Relaxed structures: C2I4O2Pt2

Biaxial strain was applied to C2I4O2Pt2 in the (010) plane. Positive strain is tensile. Indices refer to the conventional cell of the ordered crystal (C2/c). The atoms and the rest of the lattice relaxed, so that the only stress is the imposed one.

C2I4O2Pt2 (C2/c), -1.6% biaxial strain in the (010) plane, relaxed in r2SCAN+D3(BJ):
{"group": "C2/c", "cell": {"a": 10.491, "b": 9.145, "c": 12.817, "beta": 111.83}, "sites": [["C", "8f", 0.1414, 0.4354, 0.4123], ["I", "8f", 0.0734, 0.1218, 0.9274], ["I", "8f", 0.2382, 0.1984, 0.2759], ["O", "8f", 0.0302, 0.4483, 0.4037], ["Pt", "8f", 0.18, 0.0867, 0.5786]]}

C2I4O2Pt2 (C2/c), -1.6% biaxial strain in the (010) plane, relaxed in rVV10:
{"group": "C2/c", "cell": {"a": 10.287, "b": 9.079, "c": 12.807, "beta": 110.82}, "sites": [["C", "8f", 0.1309, 0.4304, 0.9104], ["I", "8f", 0.0773, 0.1232, 0.4245], ["I", "8f", 0.2377, 0.1902, 0.7706], ["O", "8f", 0.0162, 0.4411, 0.9017], ["Pt", "8f", 0.1846, 0.0888, 0.0809]]}

C2I4O2Pt2 (C2/c), -0.8% biaxial strain in the (010) plane, relaxed in r2SCAN+D3(BJ):
{"group": "C2/c", "cell": {"a": 10.576, "b": 9.052, "c": 12.921, "beta": 111.83}, "sites": [["C", "8f", 0.1441, 0.435, 0.4134], ["I", "8f", 0.0722, 0.1218, 0.9268], ["I", "8f", 0.2389, 0.1982, 0.2756], ["O", "8f", 0.0339, 0.4479, 0.4053], ["Pt", "8f", 0.179, 0.0869, 0.5782]]}

C2I4O2Pt2 (C2/c), -0.8% biaxial strain in the (010) plane, relaxed in rVV10:
{"group": "C2/c", "cell": {"a": 10.371, "b": 8.979, "c": 12.911, "beta": 110.82}, "sites": [["C", "8f", 0.1335, 0.4304, 0.4113], ["I", "8f", 0.0759, 0.1232, 0.9238], ["I", "8f", 0.2381, 0.1902, 0.27], ["O", "8f", 0.0198, 0.4414, 0.4029], ["Pt", "8f", 0.1836, 0.0889, 0.5806]]}

C2I4O2Pt2 (C2/c), +0.8% biaxial strain in the (010) plane, relaxed in r2SCAN+D3(BJ):
{"group": "C2/c", "cell": {"a": 10.747, "b": 8.885, "c": 13.13, "beta": 111.83}, "sites": [["C", "8f", 0.1494, 0.4341, 0.4153], ["I", "8f", 0.0701, 0.1213, 0.9257], ["I", "8f", 0.2407, 0.1977, 0.2753], ["O", "8f", 0.0412, 0.4468, 0.4082], ["Pt", "8f", 0.1769, 0.0873, 0.5777]]}

C2I4O2Pt2 (C2/c), +0.8% biaxial strain in the (010) plane, relaxed in rVV10:
{"group": "C2/c", "cell": {"a": 10.538, "b": 8.797, "c": 13.12, "beta": 110.82}, "sites": [["C", "8f", 0.1386, 0.43, 0.4129], ["I", "8f", 0.0735, 0.1226, 0.9225], ["I", "8f", 0.2395, 0.19, 0.2694], ["O", "8f", 0.027, 0.4411, 0.4053], ["Pt", "8f", 0.1816, 0.089, 0.5801]]}

C2I4O2Pt2 (C2/c), +1.6% biaxial strain in the (010) plane, relaxed in r2SCAN+D3(BJ):
{"group": "C2/c", "cell": {"a": 10.832, "b": 8.812, "c": 13.234, "beta": 111.83}, "sites": [["C", "8f", 0.152, 0.4334, 0.4161], ["I", "8f", 0.0692, 0.1208, 0.9253], ["I", "8f", 0.2421, 0.1972, 0.2754], ["O", "8f", 0.0447, 0.4458, 0.4094], ["Pt", "8f", 0.1757, 0.0875, 0.5774]]}

C2I4O2Pt2 (C2/c), +1.6% biaxial strain in the (010) plane, relaxed in rVV10:
{"group": "C2/c", "cell": {"a": 10.622, "b": 8.719, "c": 13.224, "beta": 110.82}, "sites": [["C", "8f", 0.1411, 0.4299, 0.4137], ["I", "8f", 0.0724, 0.1221, 0.9219], ["I", "8f", 0.2403, 0.1902, 0.2693], ["O", "8f", 0.0305, 0.441, 0.4064], ["Pt", "8f", 0.1807, 0.089, 0.5799]]}

C2I4O2Pt2 (C2/c), +1.6% biaxial strain in the (010) plane, other dimensions held, relaxed in r2SCAN+D3(BJ):
{"group": "C2/c", "cell": {"a": 10.832, "b": 8.957, "c": 13.234, "beta": 111.83}, "sites": [["C", "8f", 0.1522, 0.4346, 0.4154], ["I", "8f", 0.07, 0.1195, 0.9262], ["I", "8f", 0.2428, 0.2002, 0.276], ["O", "8f", 0.045, 0.4473, 0.409], ["Pt", "8f", 0.1756, 0.0864, 0.5779]]}

C2I4O2Pt2 (C2/c), +1.6% biaxial strain in the (010) plane, other dimensions held, relaxed in rVV10:
{"group": "C2/c", "cell": {"a": 10.622, "b": 8.872, "c": 13.224, "beta": 110.82}, "sites": [["C", "8f", 0.1413, 0.4314, 0.413], ["I", "8f", 0.0732, 0.1207, 0.9228], ["I", "8f", 0.241, 0.1933, 0.2701], ["O", "8f", 0.0308, 0.4427, 0.406], ["Pt", "8f", 0.1804, 0.0879, 0.5803]]}
